Relaxed structures: ZnS

The amount of Rh in ZnS was varied, by putting it in place of one Zn atom in cells of 54, 32 and 16 atoms. In each cell the atoms and the lattice relaxed.

Rh substituting for Zn in ZnS (F-43m), 3.7% Rh, spin-polarized, relaxed in HSE06 (our DFT code):
{"group": "F-43m", "cell": {"a": 16.291}, "sites": [["Rh", "4a", 0, 0, 0], ["S", "4d", 0.25, 0.25, 0.75], ["S", "16e", 0.0833, 0.0833, 0.4167], ["S", "16e", 0.0847, 0.0847, 0.0847], ["S", "24g", 0.0835, 0.25, 0.25], ["S", "48h", 0.0834, 0.0834, 0.75], ["Zn", "16e", 0.1666, 0.1666, 0.3334], ["Zn", "16e", 0.1667, 0.1667, 0.6667], ["Zn", "24f", 0, 0, 0.3333], ["Zn", "48h", 0.0001, 0.167, 0.833]]}

Rh substituting for Zn in ZnS (F-43m), 3.7% Rh, spin-polarized, relaxed in PBEsol (our DFT code):
{"group": "F-43m", "cell": {"a": 16.075}, "sites": [["Rh", "4a", 0, 0, 0], ["S", "4d", 0.25, 0.25, 0.75], ["S", "16e", 0.0833, 0.0833, 0.4167], ["S", "16e", 0.0838, 0.0838, 0.0838], ["S", "24g", 0.0835, 0.25, 0.25], ["S", "48h", 0.0833, 0.0833, 0.7501], ["Zn", "16e", 0.1666, 0.1666, 0.3334], ["Zn", "16e", 0.1667, 0.1667, 0.6667], ["Zn", "24f", 0, 0, 0.3333], ["Zn", "48h", 0, 0.1668, 0.8332]]}

Rh substituting for Zn in ZnS (F-43m), 3.7% Rh, spin-polarized, relaxed in r2SCAN (our DFT code):
{"group": "F-43m", "cell": {"a": 16.181}, "sites": [["Rh", "4a", 0, 0, 0], ["S", "4d", 0.25, 0.25, 0.75], ["S", "16e", 0.0833, 0.0833, 0.4167], ["S", "16e", 0.0848, 0.0848, 0.0848], ["S", "24g", 0.0835, 0.25, 0.25], ["S", "48h", 0.0833, 0.0833, 0.75], ["Zn", "16e", 0.1666, 0.1666, 0.3334], ["Zn", "16e", 0.1667, 0.1667, 0.6667], ["Zn", "24f", 0, 0, 0.3333], ["Zn", "48h", 0.0001, 0.167, 0.833]]}

Rh substituting for Zn in ZnS (F-43m), 6.25% Rh, spin-polarized, relaxed in HSE06 (our DFT code):
{"group": "I-43m", "cell": {"a": 10.865}, "sites": [["Rh", "2a", 0, 0, 0], ["S", "8c", 0.1271, 0.1271, 0.8729], ["S", "24g", 0.1247, 0.1247, 0.3748], ["Zn", "6b", 0, 0, 0.5], ["Zn", "24g", 0, 0.2507, 0.7493]]}

Rh substituting for Zn in ZnS (F-43m), 6.25% Rh, spin-polarized, relaxed in PBEsol (our DFT code):
{"group": "I-43m", "cell": {"a": 10.717}, "sites": [["Rh", "2a", 0, 0, 0], ["S", "8c", 0.1257, 0.1257, 0.8743], ["S", "24g", 0.1247, 0.1247, 0.3747], ["Zn", "6b", 0, 0, 0.5], ["Zn", "24g", 0.0003, 0.2503, 0.7497]]}

Rh substituting for Zn in ZnS (F-43m), 6.25% Rh, spin-polarized, relaxed in r2SCAN (our DFT code):
{"group": "I-43m", "cell": {"a": 10.792}, "sites": [["Rh", "2a", 0, 0, 0], ["S", "8c", 0.1273, 0.1273, 0.8727], ["S", "24g", 0.1246, 0.1246, 0.3747], ["Zn", "6b", 0, 0, 0.5], ["Zn", "24g", 0.0002, 0.2507, 0.7493]]}

Rh substituting for Zn in ZnS (F-43m), 12.5% Rh, spin-polarized, relaxed in HSE06 (our DFT code):
{"group": "F-43m", "cell": {"a": 10.883}, "sites": [["Rh", "4a", 0, 0, 0], ["S", "16e", 0.125, 0.125, 0.625], ["S", "16e", 0.1268, 0.1268, 0.1268], ["Zn", "4b", 0, 0, 0.5], ["Zn", "24g", 0.0005, 0.25, 0.75]]}

Rh substituting for Zn in ZnS (F-43m), 12.5% Rh, spin-polarized, relaxed in PBEsol (our DFT code) (doubtful):
{"group": "F-43m", "cell": {"a": 10.689}, "sites": [["Rh", "4a", 0, 0, 0], ["S", "16e", 0.1238, 0.1238, 0.1238], ["S", "16e", 0.125, 0.125, 0.625], ["Zn", "4b", 0, 0, 0.5], ["Zn", "24g", 0.0005, 0.25, 0.25]]}

Rh substituting for Zn in ZnS (F-43m), 12.5% Rh, spin-polarized, relaxed in r2SCAN (our DFT code):
{"group": "F-43m", "cell": {"a": 10.81}, "sites": [["Rh", "4a", 0, 0, 0], ["S", "16e", 0.125, 0.125, 0.625], ["S", "16e", 0.1269, 0.1269, 0.1269], ["Zn", "4b", 0, 0, 0.5], ["Zn", "24g", 0.0004, 0.25, 0.75]]}

Rh substituting for Zn in ZnS (F-43m), 12.5% Rh, spin-polarized, relaxed in LDA (GPAW) (doubtful):
{"group": "F-43m", "cell": {"a": 10.558}, "sites": [["Rh", "4a", 0, 0, 0], ["S", "16e", 0.1243, 0.1243, 0.1243], ["S", "16e", 0.125, 0.125, 0.625], ["Zn", "4b", 0, 0, 0.5], ["Zn", "24g", 0.0004, 0.25, 0.25]]}

Rh substituting for Zn in ZnS (F-43m), 12.5% Rh, spin-polarized, relaxed in TM (VASP):
{"group": "F-43m", "cell": {"a": 10.769}, "sites": [["Rh", "4a", 0, 0, 0], ["S", "16e", 0.1251, 0.1251, 0.6251], ["S", "16e", 0.1269, 0.1269, 0.1269], ["Zn", "4b", 0, 0, 0.5], ["Zn", "24g", 0, 0.25, 0.75]]}
